Relaxed structures: BaMgAg

In BaMgAg, every Ba atom was replaced by Sr or La. Each began in the structure of BaMgAg, and the atoms and the lattice relaxed within its symmetry.

BaMgAg (I4/mmm), relaxed in rSCAN (VASP):
{"group": "I4/mmm", "cell": {"a": 4.734, "c": 17.186}, "sites": [["Ag", "4e", 0, 0, 0.4041], ["Ba", "4e", 0, 0, 0.1672], ["Mg", "4c", 0, 0.5, 0]]}

BaMgAg (I4/mmm), relaxed in WC (SIESTA):
{"group": "I4/mmm", "cell": {"a": 4.664, "c": 16.634}, "sites": [["Ag", "4e", 0, 0, 0.3989], ["Ba", "4e", 0, 0, 0.1711], ["Mg", "4c", 0, 0.5, 0]]}

SrMgAg (I4/mmm), relaxed in PBEsol (our DFT code):
{"group": "I4/mmm", "cell": {"a": 4.573, "c": 15.844}, "sites": [["Ag", "4e", 0, 0, 0.3916], ["Mg", "4c", 0, 0.5, 0], ["Sr", "4e", 0, 0, 0.1733]]}

SrMgAg (I4/mmm), relaxed in WC (SIESTA):
{"group": "I4/mmm", "cell": {"a": 4.557, "c": 15.922}, "sites": [["Ag", "4e", 0, 0, 0.3907], ["Mg", "4c", 0, 0.5, 0], ["Sr", "4e", 0, 0, 0.1738]]}

LaMgAg (I4/mmm), relaxed in PBEsol (our DFT code):
{"group": "I4/mmm", "cell": {"a": 4.459, "c": 15.226}, "sites": [["Ag", "4e", 0, 0, 0.388], ["La", "4e", 0, 0, 0.1816], ["Mg", "4c", 0, 0.5, 0]]}

LaMgAg (I4/mmm), relaxed in rSCAN (VASP):
{"group": "I4/mmm", "cell": {"a": 4.605, "c": 14.825}, "sites": [["Ag", "4e", 0, 0, 0.3912], ["La", "4e", 0, 0, 0.1815], ["Mg", "4c", 0, 0.5, 0]]}

LaMgAg (I4/mmm), relaxed in WC (SIESTA):
{"group": "I4/mmm", "cell": {"a": 4.435, "c": 15.491}, "sites": [["Ag", "4e", 0, 0, 0.3871], ["La", "4e", 0, 0, 0.1805], ["Mg", "4c", 0, 0.5, 0]]}
